Relaxed structures: BeAg2SiSe4

In BeAg2SiSe4, one Ag atom in 10 (site 1 of 2) was replaced by Co or Zn. All runs used one cell of 40 atoms, in which the atoms and the lattice relaxed.

BeAg2SiSe4 (I-4), relaxed in r2SCAN+rVV10:
{"group": "I-4", "cell": {"a": 5.885, "c": 10.165}, "sites": [["Ag", "2a", 0, 0, 0], ["Ag", "2d", 0, 0.5, 0.75], ["Be", "2b", 0, 0, 0.5], ["Se", "8g", 0.1956, 0.2479, 0.3783], ["Si", "2c", 0, 0.5, 0.25]]}

Co substituting for Ag (site 1 of 2) in BeAg2SiSe4 (I-4), 1 in 10, spin-polarized, relaxed in r2SCAN:
{"group": "I-4", "cell": {"a": 13.102, "c": 10.275}, "sites": [["Ag", "2c", 0, 0.5, 0.25], ["Ag", "8g", 0.0939, 0.1984, 0.7541], ["Ag", "8g", 0.096, 0.6979, 0.5043], ["Be", "2b", 0, 0, 0.5], ["Be", "8g", 0.1004, 0.7046, 0.0029], ["Co", "2a", 0, 0, 0], ["Se", "8g", 0.0302, 0.8612, 0.3786], ["Se", "8g", 0.0375, 0.3292, 0.1212], ["Se", "8g", 0.0675, 0.372, 0.6246], ["Se", "8g", 0.0696, 0.8501, 0.8905], ["Se", "8g", 0.2292, 0.2588, 0.3748], ["Si", "2d", 0, 0.5, 0.75], ["Si", "8g", 0.0979, 0.1992, 0.2481]]}

Co substituting for Ag (site 1 of 2) in BeAg2SiSe4 (I-4), 1 in 10, spin-polarized, relaxed in PBEsol:
{"group": "I-4", "cell": {"a": 12.869, "c": 10.349}, "sites": [["Ag", "2c", 0, 0.5, 0.25], ["Ag", "8g", 0.0932, 0.1974, 0.7553], ["Ag", "8g", 0.0953, 0.698, 0.5046], ["Be", "2b", 0, 0, 0.5], ["Be", "8g", 0.1006, 0.7046, 0.0029], ["Co", "2a", 0, 0, 0], ["Se", "8g", 0.0328, 0.8608, 0.3792], ["Se", "8g", 0.038, 0.332, 0.1201], ["Se", "8g", 0.0669, 0.8515, 0.893], ["Se", "8g", 0.0679, 0.369, 0.6247], ["Se", "8g", 0.232, 0.2583, 0.3755], ["Si", "2d", 0, 0.5, 0.75], ["Si", "8g", 0.098, 0.1991, 0.2477]]}

Co substituting for Ag (site 1 of 2) in BeAg2SiSe4 (I-4), 1 in 10, spin-polarized, relaxed in r2SCAN+rVV10:
{"group": "I-4", "cell": {"a": 13.052, "c": 10.203}, "sites": [["Ag", "2c", 0, 0.5, 0.25], ["Ag", "8g", 0.0933, 0.1982, 0.754], ["Ag", "8g", 0.0958, 0.6978, 0.5047], ["Be", "2b", 0, 0, 0.5], ["Be", "8g", 0.1005, 0.7048, 0.003], ["Co", "2a", 0, 0, 0], ["Se", "8g", 0.0306, 0.861, 0.379], ["Se", "8g", 0.0375, 0.3298, 0.1208], ["Se", "8g", 0.0679, 0.3716, 0.6246], ["Se", "8g", 0.0695, 0.8503, 0.891], ["Se", "8g", 0.2299, 0.2588, 0.3746], ["Si", "2d", 0, 0.5, 0.75], ["Si", "8g", 0.0979, 0.1994, 0.2481]]}

Zn substituting for Ag (site 1 of 2) in BeAg2SiSe4 (I-4), 1 in 10, relaxed in r2SCAN:
{"group": "I-4", "cell": {"a": 13.147, "c": 10.382}, "sites": [["Ag", "2c", 0, 0.5, 0.25], ["Ag", "8g", 0.0961, 0.6977, 0.5036], ["Ag", "8g", 0.0981, 0.2019, 0.7501], ["Be", "2b", 0, 0, 0.5], ["Be", "8g", 0.0989, 0.7036, 0.0047], ["Se", "8g", 0.0318, 0.8618, 0.3795], ["Se", "8g", 0.0381, 0.3292, 0.1227], ["Se", "8g", 0.0674, 0.3731, 0.6226], ["Se", "8g", 0.0682, 0.8467, 0.883], ["Se", "8g", 0.2298, 0.2598, 0.3772], ["Si", "2d", 0, 0.5, 0.75], ["Si", "8g", 0.0969, 0.2004, 0.2524], ["Zn", "2a", 0, 0, 0]]}

Zn substituting for Ag (site 1 of 2) in BeAg2SiSe4 (I-4), 1 in 10, relaxed in PBEsol:
{"group": "I-4", "cell": {"a": 12.919, "c": 10.458}, "sites": [["Ag", "2c", 0, 0.5, 0.25], ["Ag", "8g", 0.0958, 0.6979, 0.5033], ["Ag", "8g", 0.0981, 0.2012, 0.7512], ["Be", "2b", 0, 0, 0.5], ["Be", "8g", 0.0995, 0.7036, 0.0039], ["Se", "8g", 0.0346, 0.8615, 0.3801], ["Se", "8g", 0.0383, 0.3322, 0.1212], ["Se", "8g", 0.0662, 0.8459, 0.8827], ["Se", "8g", 0.0669, 0.37, 0.6222], ["Se", "8g", 0.2326, 0.2593, 0.3784], ["Si", "2d", 0, 0.5, 0.75], ["Si", "8g", 0.0968, 0.2011, 0.2524], ["Zn", "2a", 0, 0, 0]]}

Zn substituting for Ag (site 1 of 2) in BeAg2SiSe4 (I-4), 1 in 10, relaxed in r2SCAN+rVV10:
{"group": "I-4", "cell": {"a": 13.096, "c": 10.286}, "sites": [["Ag", "2c", 0, 0.5, 0.25], ["Ag", "8g", 0.0956, 0.6974, 0.5042], ["Ag", "8g", 0.0974, 0.2016, 0.7499], ["Be", "2b", 0, 0, 0.5], ["Be", "8g", 0.0992, 0.7041, 0.0049], ["Se", "8g", 0.0323, 0.8616, 0.3799], ["Se", "8g", 0.0381, 0.3298, 0.1222], ["Se", "8g", 0.0679, 0.8468, 0.8832], ["Se", "8g", 0.068, 0.3727, 0.6225], ["Se", "8g", 0.2306, 0.2596, 0.3771], ["Si", "2d", 0, 0.5, 0.75], ["Si", "8g", 0.0969, 0.2007, 0.2524], ["Zn", "2a", 0, 0, 0]]}
